Relaxed structures: Ge8Si7C

Hydrostatic pressure was applied to Ge8Si7C. The atoms and the lattice relaxed at each pressure.

Ge8Si7C (Cm), relaxed in MS2 (GPAW):
{"group": "Cm", "cell": {"a": 12.672, "b": 3.829, "c": 13.32, "beta": 100.1}, "sites": [["C", "2a", 0.1247, 0.5, 0.4325], ["Ge", "2a", 0.0572, 0.5, 0.5628], ["Ge", "2a", 0.0668, 0, 0.8424], ["Ge", "2a", 0.1192, 0, 0.6716], ["Ge", "2a", 0.3136, 0, 0.71], ["Ge", "2a", 0.3168, 0.5, 0.9741], ["Ge", "2a", 0.3206, 0, 0.2244], ["Ge", "2a", 0.3742, 0.5, 0.8114], ["Ge", "2a", 0.3813, 0.5, 0.3279], ["Si", "2a", 0.0692, 0.5, 0.1041], ["Si", "2a", 0.0762, 0, 0.3649], ["Si", "2a", 0.1274, 0.5, 0.9439], ["Si", "2a", 0.1288, 0, 0.2011], ["Si", "2a", 0.2798, 0.5, 0.4646], ["Si", "2a", 0.3608, 0, 0.5461], ["Si", "2a", 0.3835, 0, 0.0681]]}

Ge8Si7C (Cm), relaxed in PBE (CP2K):
{"group": "Cm", "cell": {"a": 12.808, "b": 3.873, "c": 13.47, "beta": 100.11}, "sites": [["C", "2a", 0.1252, 0.5, 0.4319], ["Ge", "2a", 0.0567, 0.5, 0.562], ["Ge", "2a", 0.067, 0, 0.844], ["Ge", "2a", 0.1192, 0, 0.6717], ["Ge", "2a", 0.3139, 0, 0.7086], ["Ge", "2a", 0.3167, 0.5, 0.9748], ["Ge", "2a", 0.3202, 0, 0.2242], ["Ge", "2a", 0.3741, 0.5, 0.8113], ["Ge", "2a", 0.382, 0.5, 0.3278], ["Si", "2a", 0.0689, 0.5, 0.1048], ["Si", "2a", 0.0777, 0, 0.3653], ["Si", "2a", 0.1275, 0.5, 0.9456], ["Si", "2a", 0.1283, 0, 0.2012], ["Si", "2a", 0.2789, 0.5, 0.4638], ["Si", "2a", 0.3599, 0, 0.5444], ["Si", "2a", 0.3838, 0, 0.0685]]}

Ge8Si7C (Cm), at 2 GPa, relaxed in LDA (VASP):
{"group": "Cm", "cell": {"a": 12.495, "b": 3.777, "c": 13.11, "beta": 100.21}, "sites": [["C", "2a", 0.1227, 0.5, 0.4321], ["Ge", "2a", 0.0566, 0.5, 0.5622], ["Ge", "2a", 0.0667, 0, 0.8413], ["Ge", "2a", 0.1191, 0, 0.671], ["Ge", "2a", 0.3135, 0, 0.7091], ["Ge", "2a", 0.3167, 0.5, 0.974], ["Ge", "2a", 0.3212, 0, 0.225], ["Ge", "2a", 0.3741, 0.5, 0.8112], ["Ge", "2a", 0.3825, 0.5, 0.329], ["Si", "2a", 0.0702, 0.5, 0.1045], ["Si", "2a", 0.0772, 0, 0.3677], ["Si", "2a", 0.1273, 0.5, 0.9431], ["Si", "2a", 0.1295, 0, 0.2029], ["Si", "2a", 0.2779, 0.5, 0.4636], ["Si", "2a", 0.3612, 0, 0.5451], ["Si", "2a", 0.3836, 0, 0.0682]]}

Ge8Si7C (Cm), at 2 GPa, relaxed in MS2 (GPAW):
{"group": "Cm", "cell": {"a": 12.589, "b": 3.801, "c": 13.229, "beta": 100.12}, "sites": [["C", "2a", 0.1242, 0.5, 0.4319], ["Ge", "2a", 0.0568, 0.5, 0.5624], ["Ge", "2a", 0.0668, 0, 0.842], ["Ge", "2a", 0.119, 0, 0.6714], ["Ge", "2a", 0.3135, 0, 0.7099], ["Ge", "2a", 0.3167, 0.5, 0.9742], ["Ge", "2a", 0.3209, 0, 0.2247], ["Ge", "2a", 0.3741, 0.5, 0.8116], ["Ge", "2a", 0.3817, 0.5, 0.3285], ["Si", "2a", 0.0696, 0.5, 0.1041], ["Si", "2a", 0.0764, 0, 0.3652], ["Si", "2a", 0.1273, 0.5, 0.9438], ["Si", "2a", 0.129, 0, 0.2015], ["Si", "2a", 0.2794, 0.5, 0.4646], ["Si", "2a", 0.3608, 0, 0.546], ["Si", "2a", 0.3838, 0, 0.0683]]}

Ge8Si7C (Cm), at 2 GPa, relaxed in PBE (CP2K):
{"group": "Cm", "cell": {"a": 12.708, "b": 3.842, "c": 13.359, "beta": 100.14}, "sites": [["C", "2a", 0.1245, 0.5, 0.4314], ["Ge", "2a", 0.0562, 0.5, 0.5618], ["Ge", "2a", 0.067, 0, 0.8437], ["Ge", "2a", 0.1189, 0, 0.6715], ["Ge", "2a", 0.3138, 0, 0.7085], ["Ge", "2a", 0.3168, 0.5, 0.9748], ["Ge", "2a", 0.3205, 0, 0.2244], ["Ge", "2a", 0.374, 0.5, 0.8113], ["Ge", "2a", 0.3825, 0.5, 0.3283], ["Si", "2a", 0.0693, 0.5, 0.105], ["Si", "2a", 0.0779, 0, 0.3657], ["Si", "2a", 0.1274, 0.5, 0.9455], ["Si", "2a", 0.1285, 0, 0.2017], ["Si", "2a", 0.2786, 0.5, 0.4637], ["Si", "2a", 0.3599, 0, 0.5442], ["Si", "2a", 0.3841, 0, 0.0685]]}

Ge8Si7C (Cm), at 4 GPa, relaxed in LDA (VASP):
{"group": "Cm", "cell": {"a": 12.416, "b": 3.752, "c": 13.024, "beta": 100.25}, "sites": [["C", "2a", 0.1221, 0.5, 0.4316], ["Ge", "2a", 0.0563, 0.5, 0.562], ["Ge", "2a", 0.0667, 0, 0.8411], ["Ge", "2a", 0.1188, 0, 0.6709], ["Ge", "2a", 0.3134, 0, 0.7089], ["Ge", "2a", 0.3167, 0.5, 0.974], ["Ge", "2a", 0.3215, 0, 0.2251], ["Ge", "2a", 0.374, 0.5, 0.8112], ["Ge", "2a", 0.3829, 0.5, 0.3293], ["Si", "2a", 0.0706, 0.5, 0.1047], ["Si", "2a", 0.0774, 0, 0.368], ["Si", "2a", 0.1272, 0.5, 0.9431], ["Si", "2a", 0.1296, 0, 0.2033], ["Si", "2a", 0.2776, 0.5, 0.4635], ["Si", "2a", 0.3612, 0, 0.5449], ["Si", "2a", 0.3839, 0, 0.0683]]}

Ge8Si7C (Cm), at 4 GPa, relaxed in MS2 (GPAW):
{"group": "Cm", "cell": {"a": 12.513, "b": 3.777, "c": 13.147, "beta": 100.15}, "sites": [["C", "2a", 0.1237, 0.5, 0.4314], ["Ge", "2a", 0.0565, 0.5, 0.5621], ["Ge", "2a", 0.0668, 0, 0.8418], ["Ge", "2a", 0.1187, 0, 0.6711], ["Ge", "2a", 0.3134, 0, 0.7098], ["Ge", "2a", 0.3167, 0.5, 0.9743], ["Ge", "2a", 0.3211, 0, 0.2249], ["Ge", "2a", 0.3741, 0.5, 0.8116], ["Ge", "2a", 0.3821, 0.5, 0.3289], ["Si", "2a", 0.0699, 0.5, 0.1043], ["Si", "2a", 0.0766, 0, 0.3655], ["Si", "2a", 0.1273, 0.5, 0.9438], ["Si", "2a", 0.1292, 0, 0.2018], ["Si", "2a", 0.279, 0.5, 0.4646], ["Si", "2a", 0.3608, 0, 0.5458], ["Si", "2a", 0.384, 0, 0.0684]]}

Ge8Si7C (Cm), at 4 GPa, relaxed in PBE (CP2K):
{"group": "Cm", "cell": {"a": 12.618, "b": 3.813, "c": 13.26, "beta": 100.17}, "sites": [["C", "2a", 0.124, 0.5, 0.4309], ["Ge", "2a", 0.0559, 0.5, 0.5616], ["Ge", "2a", 0.0671, 0, 0.8435], ["Ge", "2a", 0.1186, 0, 0.6714], ["Ge", "2a", 0.3137, 0, 0.7083], ["Ge", "2a", 0.3168, 0.5, 0.9748], ["Ge", "2a", 0.3208, 0, 0.2245], ["Ge", "2a", 0.3739, 0.5, 0.8113], ["Ge", "2a", 0.3829, 0.5, 0.3287], ["Si", "2a", 0.0697, 0.5, 0.1052], ["Si", "2a", 0.078, 0, 0.3661], ["Si", "2a", 0.1274, 0.5, 0.9454], ["Si", "2a", 0.1287, 0, 0.2021], ["Si", "2a", 0.2782, 0.5, 0.4636], ["Si", "2a", 0.36, 0, 0.544], ["Si", "2a", 0.3844, 0, 0.0686]]}

Ge8Si7C (Cm), at 6 GPa, relaxed in LDA (VASP):
{"group": "Cm", "cell": {"a": 12.345, "b": 3.73, "c": 12.945, "beta": 100.28}, "sites": [["C", "2a", 0.1217, 0.5, 0.4313], ["Ge", "2a", 0.056, 0.5, 0.5619], ["Ge", "2a", 0.0667, 0, 0.841], ["Ge", "2a", 0.1186, 0, 0.6709], ["Ge", "2a", 0.3133, 0, 0.7087], ["Ge", "2a", 0.3167, 0.5, 0.974], ["Ge", "2a", 0.3218, 0, 0.2251], ["Ge", "2a", 0.3739, 0.5, 0.8112], ["Ge", "2a", 0.3833, 0.5, 0.3297], ["Si", "2a", 0.071, 0.5, 0.1049], ["Si", "2a", 0.0776, 0, 0.3684], ["Si", "2a", 0.1272, 0.5, 0.9432], ["Si", "2a", 0.1298, 0, 0.2037], ["Si", "2a", 0.2772, 0.5, 0.4633], ["Si", "2a", 0.3612, 0, 0.5447], ["Si", "2a", 0.3842, 0, 0.0683]]}

Ge8Si7C (Cm), at 6 GPa, relaxed in MS2 (GPAW):
{"group": "Cm", "cell": {"a": 12.442, "b": 3.754, "c": 13.071, "beta": 100.17}, "sites": [["C", "2a", 0.1233, 0.5, 0.4309], ["Ge", "2a", 0.0561, 0.5, 0.5617], ["Ge", "2a", 0.0669, 0, 0.8415], ["Ge", "2a", 0.1185, 0, 0.6709], ["Ge", "2a", 0.3133, 0, 0.7097], ["Ge", "2a", 0.3167, 0.5, 0.9743], ["Ge", "2a", 0.3214, 0, 0.225], ["Ge", "2a", 0.374, 0.5, 0.8117], ["Ge", "2a", 0.3825, 0.5, 0.3294], ["Si", "2a", 0.0703, 0.5, 0.1044], ["Si", "2a", 0.0768, 0, 0.3658], ["Si", "2a", 0.1272, 0.5, 0.9437], ["Si", "2a", 0.1294, 0, 0.2022], ["Si", "2a", 0.2787, 0.5, 0.4645], ["Si", "2a", 0.3608, 0, 0.5457], ["Si", "2a", 0.3843, 0, 0.0685]]}

Ge8Si7C (Cm), at 6 GPa, relaxed in PBE (CP2K):
{"group": "Cm", "cell": {"a": 12.537, "b": 3.787, "c": 13.17, "beta": 100.2}, "sites": [["C", "2a", 0.1234, 0.5, 0.4305], ["Ge", "2a", 0.0556, 0.5, 0.5614], ["Ge", "2a", 0.0671, 0, 0.8432], ["Ge", "2a", 0.1184, 0, 0.6714], ["Ge", "2a", 0.3136, 0, 0.7081], ["Ge", "2a", 0.3168, 0.5, 0.9748], ["Ge", "2a", 0.321, 0, 0.2246], ["Ge", "2a", 0.3738, 0.5, 0.8113], ["Ge", "2a", 0.3833, 0.5, 0.3291], ["Si", "2a", 0.0701, 0.5, 0.1054], ["Si", "2a", 0.0782, 0, 0.3665], ["Si", "2a", 0.1273, 0.5, 0.9454], ["Si", "2a", 0.1289, 0, 0.2025], ["Si", "2a", 0.2779, 0.5, 0.4634], ["Si", "2a", 0.36, 0, 0.5437], ["Si", "2a", 0.3846, 0, 0.0686]]}
